Relaxed structures from a DFT study of interstitial Cu in TiO2 (P42/mnm)

They can include metastable forms and reference structures, such as a clean host or a free molecule. Learned potentials proposed many of the starting structures, and made any amorphous part.

A periodic cell (CuO52Ti26, charge +1), relaxed in r2SCAN:
79
Lattice="9.1927 0 -2.9531 0 4.5963 -8.8593 4.5963 9.1927 0" pbc="T T T"
Ti 6.898 6.956 -10.365
O 10.136 12.902 -10.38
O 8.279 5.505 -10.328
O 10.101 8.332 -10.329
O 8.28 10.077 -10.348
Ti 11.491 11.439 -10.328
Ti 4.809 4.569 -8.889
Ti 9.179 4.601 -8.863
O 6.041 5.999 -8.869
O 10.595 6.007 -8.88
O 1.305 6.079 -8.887
O 3.2 7.805 -8.87
O 7.803 7.808 -8.865
Ti 4.595 9.183 -8.868
O 5.99 10.584 -8.867
O 10.578 10.6 -8.859
O 7.895 12.303 -8.888
O 12.377 12.395 -8.859
Ti 9.181 9.195 -8.848
Cu 2.305 4.593 -8.166
O 5.515 3.698 -7.366
O 8.297 5.502 -7.381
O 3.772 5.578 -7.361
Ti 6.925 6.915 -7.371
Ti 11.472 6.857 -7.373
O 5.499 8.29 -7.389
O 10.094 8.291 -7.39
O 3.705 10.096 -7.378
O 8.285 10.057 -7.368
O 12.904 10.094 -7.385
Ti 6.888 11.333 -7.357
Ti 11.554 11.45 -7.384
O 5.424 12.819 -7.362
Ti 2.316 7.05 -7.349
O 3.196 3.19 -5.924
O 7.794 3.197 -5.907
Ti 4.615 4.604 -5.917
Ti 9.171 4.562 -5.918
O 6.012 5.996 -5.905
O 10.577 5.991 -5.914
O 3.194 7.833 -5.879
O 7.802 7.792 -5.901
Ti 4.614 9.187 -5.894
Ti 9.255 9.159 -5.881
O 6.011 10.556 -5.874
O 10.583 10.592 -5.917
Ti 11.469 6.893 -4.458
O 12.845 10.077 -4.471
Ti 6.835 2.311 -4.43
Ti 2.333 2.357 -4.429
O 0.9 3.694 -4.433
O 5.496 3.705 -4.425
O 10.099 3.713 -4.443
O 3.694 5.497 -4.435
O 8.292 5.498 -4.431
Ti 6.904 6.885 -4.439
O 5.495 8.278 -4.43
O 10.092 8.287 -4.422
O 8.306 10.099 -4.438
O 1.41 1.391 -2.956
O 5.992 1.415 -2.951
O 3.206 3.205 -2.955
O 7.811 3.191 -2.971
Ti 4.586 4.637 -2.952
Ti 9.185 4.623 -2.973
O 5.993 5.994 -2.957
O 10.588 5.984 -2.952
O 3.196 7.78 -2.958
O 7.792 7.8 -2.951
O 12.361 7.786 -2.967
Ti 13.593 9.214 -2.983
Ti 4.652 9.155 -2.939
Ti 9.12 9.24 -2.944
O 3.715 0.897 -1.454
Ti 2.266 2.3 -1.489
O 5.499 3.706 -1.479
O 3.694 5.496 -1.476
Ti 6.909 6.881 -1.487
O 5.481 8.298 -1.458

A periodic cell (CuO52Ti26, charge +3), relaxed in r2SCAN:
79
Lattice="9.1927 0 -2.9531 0 4.5963 -8.8593 4.5963 9.1927 0" pbc="T T T"
Ti 6.914 6.995 -10.372
O 10.165 12.884 -10.393
O 8.27 5.495 -10.289
O 10.124 8.307 -10.346
O 8.31 10.077 -10.334
Ti 11.527 11.395 -10.288
Cu 2.323 4.596 -8.858
Ti 4.956 4.575 -8.889
Ti 9.323 4.616 -8.886
O 6.052 6.041 -8.856
O 10.631 6.008 -8.875
O 1.323 6.065 -8.864
O 3.238 7.787 -8.854
O 7.838 7.809 -8.867
Ti 4.61 9.199 -8.866
O 6.006 10.595 -8.869
O 7.92 12.317 -8.859
O 12.422 12.366 -8.87
Ti 9.231 9.18 -8.823
O 10.61 10.593 -8.839
O 3.583 5.384 -7.561
O 0.925 3.706 -7.419
O 5.577 3.722 -7.351
O 8.319 5.495 -7.392
Ti 6.984 6.918 -7.377
O 5.547 8.312 -7.388
O 10.138 8.301 -7.38
O 3.723 10.062 -7.367
O 8.303 10.068 -7.386
O 12.944 10.078 -7.356
Ti 11.611 11.493 -7.384
Ti 2.306 7.028 -7.325
Ti 6.887 11.348 -7.338
O 3.205 3.184 -5.934
O 7.833 3.189 -5.896
Ti 4.583 4.579 -5.913
Ti 9.155 4.595 -5.948
O 5.97 6.025 -5.938
O 10.61 6 -5.919
O 3.262 7.775 -5.902
O 7.83 7.792 -5.899
Ti 4.668 9.126 -5.914
Ti 9.277 9.21 -5.867
O 6.009 10.575 -5.881
O 10.605 10.6 -5.922
O 5.489 3.714 -4.464
O 3.707 5.492 -4.454
Ti 6.916 6.905 -4.487
O 12.859 10.067 -4.464
Ti 2.334 2.318 -4.438
Ti 6.817 2.31 -4.433
O 0.929 3.693 -4.424
O 10.132 3.718 -4.434
O 8.295 5.491 -4.437
Ti 2.349 6.917 -4.36
Ti 11.43 6.874 -4.425
O 5.534 8.296 -4.408
O 10.115 8.293 -4.427
O 8.315 10.097 -4.434
O 3.236 3.211 -2.977
O 7.821 3.193 -2.976
Ti 9.198 4.618 -2.989
Ti 4.585 4.661 -2.953
O 5.984 6.012 -2.964
O 12.386 7.741 -2.957
Ti 4.662 9.256 -2.961
O 1.443 1.413 -2.931
O 6.012 1.421 -2.949
O 10.597 5.971 -2.947
O 3.265 7.76 -2.923
O 7.805 7.781 -2.949
Ti 9.125 9.204 -2.927
Ti 13.482 9.2 -2.937
Ti 2.339 2.452 -1.514
O 5.52 3.723 -1.494
O 3.698 5.473 -1.474
Ti 6.928 6.771 -1.539
O 3.724 0.883 -1.442
O 5.669 8.402 -1.298

A periodic cell (CuO52Ti26, charge +3, atomic moments summing to 1.9 μB), relaxed in r2SCAN:
79
Lattice="9.1927 0 -2.9531 0 4.5963 -8.8593 4.5963 9.1927 0" pbc="T T T"
Ti 6.906 6.983 -10.367
O 10.175 12.904 -10.391
O 8.258 5.48 -10.285
O 10.136 8.334 -10.337
O 8.299 10.05 -10.344
Ti 11.53 11.407 -10.3
Ti 4.958 4.543 -8.857
Cu 2.32 4.596 -8.857
Ti 9.325 4.637 -8.878
O 6.033 6.037 -8.857
O 10.628 6.017 -8.876
O 1.287 6.138 -8.863
O 3.245 7.783 -8.86
O 7.842 7.808 -8.869
Ti 4.612 9.197 -8.863
O 5.998 10.6 -8.863
O 7.955 12.247 -8.86
O 12.46 12.359 -8.884
Ti 9.253 9.17 -8.831
O 10.606 10.612 -8.841
O 1.039 3.801 -7.516
O 3.609 5.388 -7.514
O 8.33 5.498 -7.423
Ti 6.973 6.937 -7.379
O 5.549 8.319 -7.387
O 10.144 8.301 -7.381
O 8.309 10.038 -7.367
O 3.714 10.061 -7.373
O 12.941 10.078 -7.359
Ti 6.953 11.334 -7.36
Ti 11.628 11.479 -7.385
O 5.594 3.716 -7.331
Ti 2.305 7.033 -7.339
Ti 9.153 4.601 -5.954
O 3.22 3.177 -5.927
O 7.831 3.196 -5.897
Ti 4.569 4.591 -5.917
O 5.977 6.026 -5.94
O 10.599 6.016 -5.92
O 3.263 7.782 -5.902
O 7.839 7.777 -5.898
Ti 4.659 9.152 -5.91
Ti 9.283 9.198 -5.861
O 5.996 10.608 -5.898
O 10.606 10.594 -5.92
O 5.495 3.717 -4.457
O 10.13 3.749 -4.455
Ti 6.9 6.888 -4.486
O 12.843 10.073 -4.483
Ti 2.331 2.314 -4.436
Ti 6.806 2.319 -4.432
O 0.938 3.708 -4.432
O 3.703 5.488 -4.446
O 8.29 5.489 -4.437
Ti 2.358 6.922 -4.367
Ti 11.448 6.857 -4.431
O 5.54 8.302 -4.417
O 10.104 8.294 -4.393
O 8.305 10.082 -4.43
O 3.25 3.182 -2.962
O 7.828 3.177 -2.975
Ti 4.587 4.64 -2.954
Ti 9.185 4.623 -2.987
O 5.982 6.008 -2.962
O 12.401 7.749 -2.957
Ti 4.681 9.225 -2.951
Ti 13.474 9.238 -2.959
O 1.428 1.419 -2.938
O 5.97 1.432 -2.933
O 10.594 5.979 -2.948
O 3.26 7.765 -2.923
O 7.807 7.772 -2.945
Ti 9.116 9.174 -2.934
Ti 2.285 2.456 -1.5
O 5.528 3.729 -1.487
O 3.693 5.471 -1.475
Ti 6.932 6.763 -1.522
O 3.606 0.788 -1.345
O 5.635 8.399 -1.346

A periodic cell (CuO52Ti26, charge +2, atomic moments summing to 1 μB), relaxed in r2SCAN:
79
Lattice="9.1927 0 -2.9531 0 4.5963 -8.8593 4.5963 9.1927 0" pbc="T T T"
Ti 6.91 6.975 -10.368
O 10.168 12.894 -10.381
O 8.268 5.489 -10.295
O 10.133 8.325 -10.333
O 8.3 10.06 -10.347
Ti 11.526 11.411 -10.3
Cu 2.32 4.597 -8.857
Ti 4.937 4.556 -8.854
Ti 9.318 4.599 -8.904
O 6.053 6.027 -8.856
O 10.632 6.007 -8.878
O 1.298 6.119 -8.864
O 3.237 7.792 -8.861
O 7.836 7.811 -8.868
Ti 4.613 9.194 -8.863
O 6.005 10.594 -8.861
O 7.941 12.267 -8.859
O 12.438 12.371 -8.877
Ti 9.24 9.183 -8.836
O 10.602 10.604 -8.845
O 0.958 3.738 -7.451
O 3.686 5.445 -7.456
O 8.326 5.502 -7.405
Ti 6.984 6.927 -7.377
O 5.539 8.307 -7.387
O 10.129 8.298 -7.384
O 3.719 10.073 -7.375
O 8.308 10.052 -7.369
O 12.938 10.083 -7.376
Ti 6.94 11.361 -7.362
Ti 11.633 11.46 -7.389
O 5.584 3.714 -7.335
Ti 2.31 7.013 -7.344
Ti 9.156 4.601 -5.956
O 3.213 3.191 -5.924
O 7.827 3.194 -5.899
Ti 4.566 4.619 -5.946
O 6.005 6.02 -5.922
O 10.601 6.003 -5.92
O 3.242 7.794 -5.898
O 7.836 7.79 -5.897
Ti 4.657 9.155 -5.906
Ti 9.278 9.198 -5.86
O 6.014 10.586 -5.893
O 10.609 10.597 -5.921
O 10.127 3.738 -4.451
Ti 6.911 6.888 -4.477
O 12.854 10.075 -4.481
Ti 2.331 2.309 -4.435
Ti 6.802 2.334 -4.431
O 0.927 3.697 -4.431
O 5.498 3.711 -4.441
O 3.711 5.5 -4.443
O 8.304 5.495 -4.432
Ti 2.343 6.917 -4.378
Ti 11.443 6.868 -4.438
O 5.534 8.29 -4.423
O 10.108 8.29 -4.411
O 8.317 10.093 -4.427
O 3.23 3.204 -2.967
O 7.83 3.185 -2.97
Ti 4.588 4.637 -2.959
Ti 9.195 4.612 -2.981
O 6.001 5.995 -2.966
O 12.381 7.759 -2.958
Ti 13.5 9.225 -2.964
O 1.436 1.409 -2.939
O 6 1.42 -2.941
O 10.6 5.979 -2.949
O 3.237 7.774 -2.94
O 7.805 7.785 -2.938
Ti 4.688 9.19 -2.926
Ti 9.123 9.203 -2.904
Ti 2.295 2.433 -1.497
O 5.522 3.717 -1.486
O 3.703 5.484 -1.475
Ti 6.923 6.783 -1.518
O 3.686 0.855 -1.407
O 5.557 8.344 -1.409

A periodic cell (CuO52Ti26, charge +1), relaxed in r2SCAN:
79
Lattice="9.1927 0 -2.9531 0 4.5963 -8.8593 4.5963 9.1927 0" pbc="T T T"
O 8.357 10.1 -10.356
O 8.325 5.525 -10.327
Ti 6.894 6.858 -10.345
O 10.131 8.296 -10.348
Ti 11.348 11.488 -10.314
O 10.074 12.892 -10.337
Ti 9.26 4.544 -8.884
O 1.416 6.04 -8.873
O 6.022 6.01 -8.871
O 10.625 6.003 -8.864
O 3.242 7.754 -8.877
O 7.814 7.806 -8.876
Ti 4.665 8.973 -8.872
Ti 9.233 9.144 -8.882
O 6.143 10.482 -8.893
O 7.825 12.405 -8.875
O 12.416 12.383 -8.895
Ti 4.61 4.626 -8.845
O 10.594 10.597 -8.841
Cu 4.614 11.483 -8.354
O 0.979 3.745 -7.391
O 5.529 3.715 -7.402
O 3.721 5.499 -7.38
O 8.333 5.498 -7.401
Ti 2.335 6.881 -7.361
Ti 6.998 6.881 -7.377
O 5.533 8.265 -7.367
O 10.13 8.287 -7.392
O 3.682 10.041 -7.381
O 8.365 10.091 -7.384
O 12.929 10.101 -7.397
Ti 7.1 11.489 -7.361
Ti 11.592 11.494 -7.388
O 3.267 3.195 -5.896
O 7.817 3.225 -5.926
Ti 4.694 4.599 -5.918
Ti 9.228 4.63 -5.912
O 6.043 5.993 -5.912
O 10.619 6 -5.92
O 3.227 7.792 -5.912
O 7.836 7.797 -5.919
Ti 4.623 9.227 -5.918
Ti 9.285 9.192 -5.904
O 6.035 10.604 -5.941
O 10.631 10.598 -5.918
O 8.341 0.955 -4.492
Ti 6.88 2.348 -4.45
Ti 2.312 2.288 -4.439
O 0.928 3.693 -4.442
O 5.532 3.71 -4.431
O 10.125 3.702 -4.449
O 3.732 5.508 -4.449
O 8.327 5.499 -4.438
Ti 2.345 6.898 -4.447
Ti 6.928 6.918 -4.447
Ti 11.473 6.9 -4.431
O 5.535 8.292 -4.445
O 10.1 8.287 -4.439
O 8.327 10.095 -4.448
Ti 9.181 0.207 -3.002
O 1.444 1.394 -2.975
O 6.041 1.384 -2.975
O 3.215 3.21 -2.976
O 7.83 3.191 -2.961
Ti 9.188 4.558 -2.976
O 6.024 6.007 -2.957
O 10.623 5.988 -2.97
O 3.234 7.79 -2.956
O 7.826 7.802 -2.967
O 12.305 7.921 -2.987
Ti 9.172 9.23 -2.96
Ti 4.57 4.678 -2.949
Ti 4.645 9.118 -2.95
O 3.72 0.918 -1.492
Ti 2.313 2.321 -1.536
O 5.513 3.659 -1.533
O 3.735 5.485 -1.465
Ti 6.957 6.869 -1.495
O 5.522 8.315 -1.473

A periodic cell (CuO52Ti26, charge +1), relaxed in r2SCAN:
79
Lattice="9.1927 0 -2.9531 0 4.5963 -8.8593 4.5963 9.1927 0" pbc="T T T"
O 10.085 12.843 -10.37
O 8.336 5.501 -10.334
Ti 6.976 6.85 -10.321
O 10.042 8.285 -10.313
O 8.285 10.105 -10.325
Ti 11.478 11.465 -10.321
O 6.142 5.855 -8.857
O 3.057 7.925 -8.856
Ti 4.542 9.43 -8.885
Ti 4.644 4.347 -8.834
Ti 9.229 4.539 -8.848
O 1.403 5.975 -8.848
O 10.58 5.991 -8.829
O 7.79 7.807 -8.85
Ti 9.197 9.232 -8.821
O 5.98 10.634 -8.846
O 10.583 10.6 -8.847
O 7.806 12.342 -8.848
O 12.383 12.407 -8.848
Cu 4.599 6.891 -8.551
O 0.911 3.686 -7.369
O 3.689 5.455 -7.385
O 8.34 5.498 -7.361
O 5.519 8.318 -7.376
O 10.093 8.302 -7.381
O 8.291 10.088 -7.359
O 12.893 10.092 -7.376
Ti 11.564 11.47 -7.358
O 5.495 3.647 -7.33
Ti 2.143 6.91 -7.345
Ti 7.051 6.891 -7.342
O 3.705 10.124 -7.334
Ti 6.909 11.467 -7.316
O 3.189 3.197 -5.885
O 7.801 3.196 -5.895
Ti 9.226 4.595 -5.887
Ti 4.589 4.666 -5.907
O 6.004 6.005 -5.917
O 10.6 5.997 -5.895
O 3.195 7.778 -5.922
O 7.827 7.793 -5.877
Ti 4.633 9.115 -5.92
Ti 9.262 9.181 -5.888
O 6.005 10.584 -5.881
O 10.613 10.58 -5.887
Ti 2.324 2.285 -4.419
Ti 6.875 2.318 -4.416
O 0.906 3.683 -4.412
O 5.501 3.691 -4.423
O 10.062 3.686 -4.418
O 3.706 5.502 -4.419
O 8.296 5.498 -4.424
Ti 2.363 6.877 -4.406
Ti 6.871 6.9 -4.408
Ti 11.43 6.936 -4.423
O 5.49 8.283 -4.412
O 10.095 8.297 -4.409
O 8.302 10.1 -4.421
O 12.892 10.088 -4.405
O 6.012 5.987 -2.951
O 7.78 7.801 -2.951
O 1.387 1.395 -2.942
O 5.996 1.412 -2.926
O 3.2 3.186 -2.926
O 7.796 3.203 -2.944
Ti 4.623 4.502 -2.92
Ti 9.138 4.641 -2.936
O 10.609 5.973 -2.945
O 3.182 7.813 -2.947
O 12.4 7.777 -2.936
Ti 4.566 9.227 -2.942
Ti 9.143 9.279 -2.904
Ti 2.215 2.31 -1.458
O 3.706 5.55 -1.518
Ti 6.874 6.914 -1.511
O 5.493 8.291 -1.474
O 3.701 0.877 -1.44
O 5.48 3.724 -1.437
Ti 4.58 9.146 -0.002

A periodic cell (CuO128Ti64, charge +1), relaxed in r2SCAN:
193
Lattice="-9.1927 -9.1927 0 9.1927 -9.1927 0 0 -9.1927 11.8124" pbc="T T T"
O -1.398 -10.59 -0.001
O 3.199 -10.592 0
O -1.396 -5.985 0.003
O -3.198 -3.207 0.002
Cu -6.887 -9.194 0.699
O -0.914 -17.487 1.488
Ti -2.31 -16.071 1.474
Ti 2.319 -15.927 1.51
O -3.686 -14.69 1.469
O 0.905 -14.645 1.486
O -5.498 -12.937 1.486
O -0.908 -12.89 1.47
O 3.697 -12.89 1.474
Ti -6.906 -11.656 1.508
Ti -2.284 -11.511 1.477
Ti 2.298 -11.49 1.474
Ti 6.886 -11.501 1.49
O -8.366 -10.171 1.495
O -3.68 -10.092 1.488
O 0.9 -10.093 1.473
O 5.495 -10.096 1.476
O -0.896 -8.29 1.476
O 3.698 -8.293 1.473
O -5.417 -8.21 1.499
Ti -2.285 -6.886 1.491
Ti 2.3 -6.896 1.473
O -3.699 -5.505 1.48
O 0.902 -5.495 1.474
O -0.894 -3.689 1.481
O 1.406 -16.975 2.933
O -6 -10.605 2.933
O 3.198 -10.59 2.949
Ti 0.004 -9.197 2.949
Ti 4.595 -9.19 2.949
O 1.4 -7.796 2.948
Ti -0.004 -18.391 2.968
O -3.198 -16.984 2.951
O -1.397 -15.184 2.95
O 3.187 -15.146 2.989
Ti -4.575 -13.817 2.978
Ti -0.02 -13.768 2.978
Ti 4.611 -13.766 2.954
O -7.781 -12.432 2.987
O -3.198 -12.396 2.95
O 1.393 -12.385 2.954
O 5.996 -12.391 2.953
O -1.397 -10.595 2.953
O 7.782 -10.588 2.958
Ti -4.588 -9.188 2.966
O -3.182 -7.799 2.959
O -1.396 -5.995 2.954
O 3.205 -6.003 2.954
Ti -0.011 -4.62 2.956
O 0.905 -19.285 4.43
O -0.898 -17.487 4.434
O 3.694 -17.488 4.429
Ti -2.289 -16.095 4.426
Ti 2.274 -16.113 4.443
O -3.692 -14.697 4.439
O 0.888 -14.691 4.428
O 5.5 -14.688 4.424
O -5.483 -12.89 4.426
O -0.904 -12.883 4.438
O 3.706 -12.879 4.431
O 8.292 -12.89 4.425
Ti -6.866 -11.467 4.442
Ti -2.307 -11.485 4.426
Ti 2.298 -11.489 4.422
Ti 6.901 -11.487 4.444
O -3.697 -10.092 4.434
O 0.901 -10.091 4.429
O 5.497 -10.096 4.426
O -0.897 -8.291 4.426
O 3.697 -8.296 4.428
Ti -2.3 -6.899 4.445
Ti 2.299 -6.9 4.423
O 0.893 -5.507 4.432
O -1.397 -19.784 5.906
Ti -0.003 -18.391 5.918
Ti 4.6 -18.38 5.917
O -3.195 -16.991 5.901
O 1.394 -16.988 5.911
O -5.997 -15.186 5.902
O -1.397 -15.189 5.905
O 3.195 -15.189 5.902
Ti -9.19 -13.778 5.897
Ti -4.6 -13.783 5.916
Ti 0.003 -13.795 5.915
Ti 4.597 -13.799 5.896
O -7.788 -12.39 5.902
O -3.199 -12.39 5.905
O 1.402 -12.393 5.902
O 5.995 -12.392 5.906
O -5.988 -10.591 5.911
O -1.4 -10.588 5.901
O 3.199 -10.589 5.905
Ti -0.006 -9.185 5.896
Ti 4.605 -9.202 5.895
O -3.197 -7.794 5.906
O 1.399 -7.797 5.904
O -1.395 -5.995 5.907
O -0.9 -22.08 7.377
Ti -2.31 -20.68 7.386
Ti 2.292 -20.689 7.389
O -3.696 -19.28 7.382
O 0.904 -19.285 7.38
O -5.496 -17.48 7.373
O -0.902 -17.488 7.383
O 3.694 -17.486 7.38
Ti -6.901 -16.083 7.365
Ti -2.305 -16.092 7.369
Ti 2.306 -16.08 7.39
Ti 6.908 -16.091 7.387
O -8.292 -14.688 7.379
O -3.697 -14.69 7.381
O 0.903 -14.687 7.383
O 5.499 -14.69 7.377
O -5.499 -12.891 7.384
O -0.899 -12.888 7.381
O 3.699 -12.889 7.379
Ti -2.292 -11.485 7.37
Ti 2.306 -11.494 7.365
O -3.694 -10.09 7.383
O 0.902 -10.098 7.374
O -0.898 -8.298 7.382
Ti 0.004 -22.981 8.839
Ti -4.624 -18.353 8.844
O -1.39 -15.183 8.847
Ti 4.596 -13.786 8.839
O -3.206 -12.395 8.847
Ti 0.028 -9.223 8.845
O -3.196 -21.585 8.86
O 1.395 -21.58 8.858
O -1.385 -19.793 8.852
O 3.197 -19.784 8.857
Ti 0.004 -18.385 8.861
Ti 4.593 -18.385 8.86
O -7.793 -16.99 8.856
O -3.197 -16.973 8.858
O 1.4 -16.987 8.857
O 5.984 -16.978 8.852
O -5.995 -15.188 8.851
O 3.203 -15.19 8.858
O 7.796 -15.185 8.86
Ti -4.604 -13.798 8.86
Ti 0.007 -13.78 8.858
O 1.401 -12.39 8.851
O -1.398 -10.604 8.857
O 3.198 -10.588 8.856
O 0.906 -23.864 10.325
O -0.898 -22.083 10.333
O 3.699 -22.083 10.334
Ti -2.269 -20.7 10.329
Ti 2.302 -20.68 10.336
O -3.649 -19.271 10.294
O 0.902 -19.284 10.336
O 5.49 -19.29 10.33
O -0.893 -17.48 10.331
O 3.696 -17.487 10.336
O 8.25 -17.498 10.295
Ti -6.903 -16.078 10.315
Ti -2.271 -16.061 10.308
Ti 2.296 -16.089 10.335
Ti 6.872 -16.071 10.327
O -3.691 -14.689 10.334
O 0.899 -14.687 10.334
O 5.498 -14.688 10.331
O -0.904 -12.888 10.334
O 3.692 -12.907 10.324
Ti -2.326 -11.514 10.307
Ti 2.304 -11.501 10.315
O -5.479 -17.492 10.352
O 0.885 -10.086 10.351
O 1.308 -26.092 11.788
O -1.387 -24.386 11.804
Ti -0.002 -22.976 11.798
O -3.207 -21.578 11.804
O 1.396 -21.581 11.809
O -5.899 -19.874 11.786
O 7.75 -19.781 11.801
Ti -4.415 -18.404 11.775
Ti 0.003 -18.384 11.81
Ti 4.596 -18.387 11.811
Ti 9.017 -18.369 11.779
O -3.15 -16.988 11.801
O 1.399 -16.986 11.811
O 5.997 -16.988 11.809
O -5.992 -15.176 11.8
O 3.203 -15.191 11.809
Ti -4.582 -13.781 11.809
Ti -0.014 -13.797 11.809
Ti 4.604 -13.796 11.795
O 1.398 -12.402 11.799

A periodic cell (CuO128Ti64, charge +3, atomic moments summing to 1.8 μB), relaxed in r2SCAN:
193
Lattice="-9.1927 -9.1927 0 9.1927 -9.1927 0 0 -9.1927 11.8124" pbc="T T T"
O 1.26 -16.841 0.001
O -1.378 -15.199 0.002
Ti -0.013 -13.776 0.003
Ti 4.616 -13.763 0.002
O -3.221 -12.382 0
O 1.387 -12.389 0
O -5.858 -10.739 0
O -1.418 -10.586 0.003
O 3.2 -10.595 -0.001
O 7.772 -10.604 0.001
Ti -4.286 -9.255 0.001
Cu -6.896 -9.194 0.001
Ti 4.602 -9.206 0.006
Ti 8.881 -9.134 0.001
O -3.179 -7.785 0.001
O 1.392 -7.793 0.002
O 6.011 -7.803 -0.001
O -5.981 -5.99 0
O -1.397 -6.002 0.002
O 3.206 -5.999 0.001
Ti 4.605 -4.612 -0.001
O 1.382 -3.206 0.002
O -8.18 -9.992 1.348
O -5.612 -8.394 1.348
O -0.947 -17.498 1.535
Ti -2.322 -16.048 1.48
Ti 2.29 -15.943 1.517
O -3.691 -14.688 1.472
O 0.914 -14.649 1.491
O -5.513 -12.935 1.49
O -0.909 -12.895 1.474
O 3.691 -12.893 1.482
Ti -6.882 -11.637 1.516
Ti -2.257 -11.517 1.49
Ti 2.294 -11.482 1.47
Ti 6.888 -11.524 1.516
O -3.652 -10.083 1.535
O 0.894 -10.091 1.471
O 5.503 -10.096 1.482
O -0.913 -8.292 1.484
O 3.699 -8.298 1.472
Ti -2.278 -6.868 1.509
Ti 2.302 -6.898 1.471
O -3.683 -5.481 1.473
O 0.903 -5.496 1.482
O -0.917 -3.714 1.475
O 1.405 -16.967 2.94
Ti 4.617 -13.771 2.946
O -6.003 -10.614 2.94
O 7.847 -10.613 2.931
Ti 0.004 -9.194 2.94
Ti 4.606 -9.19 2.939
O -3.254 -7.778 2.933
Ti 0.071 -18.369 2.982
O -3.21 -16.972 2.962
O -1.399 -15.18 2.953
O 3.226 -15.2 2.96
Ti -4.576 -13.815 2.999
Ti -0.013 -13.768 3.003
O -7.824 -12.381 2.96
O -3.202 -12.403 2.952
O 1.384 -12.381 2.953
O 5.996 -12.38 2.965
O -1.388 -10.609 2.959
O 3.196 -10.593 2.951
Ti -4.657 -9.202 2.983
O 1.398 -7.796 2.951
O -1.402 -6.008 2.967
O 3.21 -6.008 2.954
Ti -0.013 -4.624 2.952
O 0.916 -19.279 4.435
O -0.88 -17.49 4.407
O 3.678 -17.494 4.435
Ti -2.278 -16.095 4.421
O -3.69 -14.691 4.446
O 0.9 -14.686 4.428
O 5.499 -14.686 4.43
O -5.498 -12.897 4.426
O -0.91 -12.892 4.446
O 3.693 -12.892 4.42
O 8.29 -12.897 4.431
Ti -2.325 -11.495 4.424
Ti 2.291 -11.492 4.409
Ti 6.935 -11.465 4.442
O -3.72 -10.091 4.407
O 0.902 -10.085 4.434
O 5.509 -10.088 4.425
O -0.915 -8.302 4.424
O 3.692 -8.303 4.434
Ti -2.337 -6.927 4.443
Ti 2.31 -6.899 4.414
O 0.902 -5.497 4.421
Ti 2.294 -16.085 4.474
Ti -6.879 -11.489 4.465
O -1.401 -19.773 5.915
Ti -0.003 -18.379 5.933
Ti 4.598 -18.394 5.935
O -3.199 -17.001 5.899
O 1.391 -16.981 5.91
O -5.996 -15.189 5.908
O -1.402 -15.204 5.918
O 3.199 -15.189 5.907
Ti -4.594 -13.778 5.931
Ti -0.01 -13.805 5.935
Ti 4.605 -13.774 5.88
O -7.797 -12.392 5.906
O -3.199 -12.377 5.915
O 1.395 -12.392 5.906
O 5.995 -12.377 5.897
O -5.989 -10.6 5.912
O -1.402 -10.581 5.898
O 3.203 -10.6 5.903
Ti -0.004 -9.187 5.879
Ti 4.596 -9.203 5.882
O -3.198 -7.808 5.916
O 1.389 -7.788 5.903
O -1.4 -6.012 5.899
Ti -0.003 -4.607 5.883
Ti -6.911 -16.089 7.346
Ti 2.301 -11.493 7.341
O -0.91 -22.083 7.368
Ti -2.322 -20.678 7.394
Ti 2.282 -20.683 7.399
O -3.72 -19.284 7.407
O 0.901 -19.278 7.38
O -5.515 -17.494 7.379
O -0.917 -17.494 7.389
O 3.692 -17.496 7.381
Ti -2.34 -16.115 7.372
Ti 2.301 -16.089 7.405
Ti 6.916 -16.085 7.391
O -8.294 -14.684 7.388
O -3.697 -14.685 7.383
O 0.901 -14.689 7.394
O 5.503 -14.69 7.368
O -5.502 -12.892 7.393
O -0.905 -12.895 7.384
O 3.693 -12.895 7.385
Ti -2.26 -11.459 7.375
O -3.685 -10.087 7.39
O 0.914 -10.087 7.378
O -0.879 -8.298 7.407
Ti -0.024 -22.959 8.814
Ti -4.669 -18.4 8.832
O -1.403 -15.201 8.848
Ti 4.605 -13.812 8.811
O -3.197 -12.38 8.847
Ti 0.058 -9.181 8.83
O -3.201 -21.594 8.861
O 1.383 -21.573 8.859
O -1.389 -19.802 8.853
O 3.195 -19.785 8.863
Ti -0.014 -18.391 8.876
Ti 4.588 -18.386 8.874
O -7.789 -16.968 8.874
O -3.254 -16.969 8.883
O 1.397 -16.988 8.863
O 5.982 -16.973 8.855
O -5.969 -15.2 8.854
O 3.209 -15.2 8.861
O 7.794 -15.179 8.862
Ti -4.586 -13.766 8.862
Ti -0.023 -13.81 8.869
O 1.367 -12.382 8.854
O -1.347 -10.611 8.881
O 3.188 -10.614 8.873
O 0.913 -23.839 10.324
O -0.908 -22.086 10.343
O 3.689 -22.085 10.331
Ti -2.277 -20.726 10.336
Ti 2.291 -20.682 10.342
O -3.653 -19.276 10.278
O 0.893 -19.283 10.342
O 5.505 -19.289 10.331
O -0.91 -17.485 10.331
O 3.699 -17.489 10.343
O 8.246 -17.499 10.279
Ti -2.294 -16.056 10.3
Ti 2.298 -16.098 10.344
Ti 6.85 -16.063 10.326
Ti -6.91 -15.942 10.298
O -3.683 -14.675 10.339
O 0.902 -14.688 10.332
O 5.502 -14.687 10.34
O -0.916 -12.908 10.341
O 3.68 -12.933 10.323
Ti 2.304 -11.636 10.296
Ti -2.324 -11.519 10.304
O -5.612 -17.589 10.466
O 1.013 -9.995 10.467
O 5.99 -21.579 11.811
Ti -0.009 -18.374 11.809
Ti -0.022 -13.814 11.811
